Relaxed structures: CoNiSi2

Films of CoNiSi2 with (110) faces were cut to different thicknesses. Each has the bulk's composition, and bare surfaces. Indices refer to the conventional cell of the ordered crystal (Pmm2). On the tetragonal axes of the simpler crystal in which Co and Ni aren't told apart, (110) is of the type {110}. The in-plane lattice was held at the bulk's, and all atoms relaxed.

The (110) surface of CoNiSi2 (Pmm2), 4.4 Å film, spin-polarized, relaxed in PBE (VASP):
8
Lattice="4.7468 0 0 0 4.4131 0 0 0 15.1872" pbc="T T F"
Si 0.745 0.437 6.425
Ni 3.152 0.437 6.435
Si 3.997 2.644 6.55
Co 1.6 2.644 6.666
Co 1.6 0.437 8.522
Si 3.997 0.437 8.637
Si 0.745 2.644 8.762
Ni 3.152 2.644 8.753

The (110) surface of CoNiSi2 (Pmm2), 6.6 Å film, spin-polarized, relaxed in PBE (VASP):
12
Lattice="4.7468 0 0 0 4.4131 0 0 0 17.3745" pbc="T T F"
Si 0.765 0.529 6.477
Ni 3.153 0.532 6.509
Si 4.008 2.74 6.468
Co 1.606 2.734 6.639
Co 1.569 0.583 8.687
Si 3.98 0.583 8.687
Si 0.717 2.789 8.687
Ni 3.152 2.789 8.687
Co 1.606 2.845 10.735
Si 0.765 0.636 10.898
Ni 3.153 0.633 10.865
Si 4.008 2.838 10.907

The (110) surface of CoNiSi2 (Pmm2), 8.7 Å film, spin-polarized, relaxed in PBE (VASP):
16
Lattice="4.7468 0 0 0 4.4131 0 0 0 19.5617" pbc="T T F"
Si 0.776 0.561 6.431
Ni 3.155 0.57 6.427
Si 3.995 2.774 6.526
Co 1.618 2.77 6.679
Co 1.574 0.548 8.633
Si 3.981 0.571 8.579
Si 0.74 2.782 8.746
Ni 3.148 2.775 8.806
Si 0.74 0.881 10.816
Ni 3.148 0.889 10.756
Co 1.574 3.115 10.928
Si 3.981 3.092 10.983
Co 1.618 0.894 12.882
Si 3.995 0.889 13.036
Si 0.776 3.102 13.13
Ni 3.155 3.094 13.135
